Relaxed structures: Ga3B3N5As

A uniaxial stress strained Ga3B3N5As along [100]. Positive strain is tensile. Indices refer to the conventional cell of the ordered crystal (Cm). The atoms and the rest of the lattice relaxed, so that the only stress is the imposed one.

Ga3B3N5As (Cm), +0.8% uniaxial strain along [100], relaxed in PBEsol (Quantum ESPRESSO):
{"group": "Cm", "cell": {"a": 13.172, "b": 2.974, "c": 7.063, "beta": 104.09}, "sites": [["As", "2a", 0.3257, 0, 0.3885], ["B", "2a", 0.0676, 0.5, 0.7627], ["B", "2a", 0.0945, 0, 0.0699], ["B", "2a", 0.2515, 0.5, 0.238], ["Ga", "2a", 0.0075, 0.5, 0.3493], ["Ga", "2a", 0.2189, 0, 0.6369], ["Ga", "2a", 0.3961, 0.5, 0.9413], ["N", "2a", 0.0067, 0, 0.1841], ["N", "2a", 0.0447, 0, 0.8409], ["N", "2a", 0.118, 0.5, 0.5989], ["N", "2a", 0.1527, 0.5, 0.115], ["N", "2a", 0.3162, 0, 0.8745]]}

Ga3B3N5As (Cm), +1.6% uniaxial strain along [100], relaxed in PBEsol (Quantum ESPRESSO):
{"group": "Cm", "cell": {"a": 13.277, "b": 2.973, "c": 7.033, "beta": 104.29}, "sites": [["As", "2a", 0.3255, 0, 0.3873], ["B", "2a", 0.0678, 0.5, 0.7633], ["B", "2a", 0.094, 0, 0.0708], ["B", "2a", 0.2513, 0.5, 0.2365], ["Ga", "2a", 0.007, 0.5, 0.3502], ["Ga", "2a", 0.2189, 0, 0.6369], ["Ga", "2a", 0.3969, 0.5, 0.9397], ["N", "2a", 0.0069, 0, 0.1846], ["N", "2a", 0.0441, 0, 0.8405], ["N", "2a", 0.1186, 0.5, 0.6], ["N", "2a", 0.1521, 0.5, 0.1153], ["N", "2a", 0.3169, 0, 0.8748]]}

Ga3B3N5As (Cm), +2.4% uniaxial strain along [100], relaxed in PBEsol (Quantum ESPRESSO):
{"group": "Cm", "cell": {"a": 13.381, "b": 2.973, "c": 7.003, "beta": 104.51}, "sites": [["As", "2a", 0.3254, 0, 0.3861], ["B", "2a", 0.0681, 0.5, 0.764], ["B", "2a", 0.0936, 0, 0.0716], ["B", "2a", 0.251, 0.5, 0.235], ["Ga", "2a", 0.0065, 0.5, 0.3509], ["Ga", "2a", 0.2188, 0, 0.6371], ["Ga", "2a", 0.3976, 0.5, 0.9383], ["N", "2a", 0.007, 0, 0.1851], ["N", "2a", 0.0436, 0, 0.8401], ["N", "2a", 0.1191, 0.5, 0.6012], ["N", "2a", 0.1516, 0.5, 0.1155], ["N", "2a", 0.3177, 0, 0.8751]]}

Ga3B3N5As (Cm), +2.4% uniaxial strain along [100], other dimensions held, relaxed in PBEsol (Quantum ESPRESSO):
{"group": "Cm", "cell": {"a": 13.381, "b": 2.974, "c": 7.103, "beta": 104.2}, "sites": [["As", "2a", 0.3251, 0, 0.3867], ["B", "2a", 0.0696, 0.5, 0.764], ["B", "2a", 0.0939, 0, 0.0718], ["B", "2a", 0.2501, 0.5, 0.239], ["Ga", "2a", 0.0067, 0.5, 0.3485], ["Ga", "2a", 0.2184, 0, 0.6353], ["Ga", "2a", 0.3957, 0.5, 0.9413], ["N", "2a", 0.0056, 0, 0.1821], ["N", "2a", 0.048, 0, 0.8433], ["N", "2a", 0.1178, 0.5, 0.5982], ["N", "2a", 0.1516, 0.5, 0.1199], ["N", "2a", 0.3174, 0, 0.8699]]}
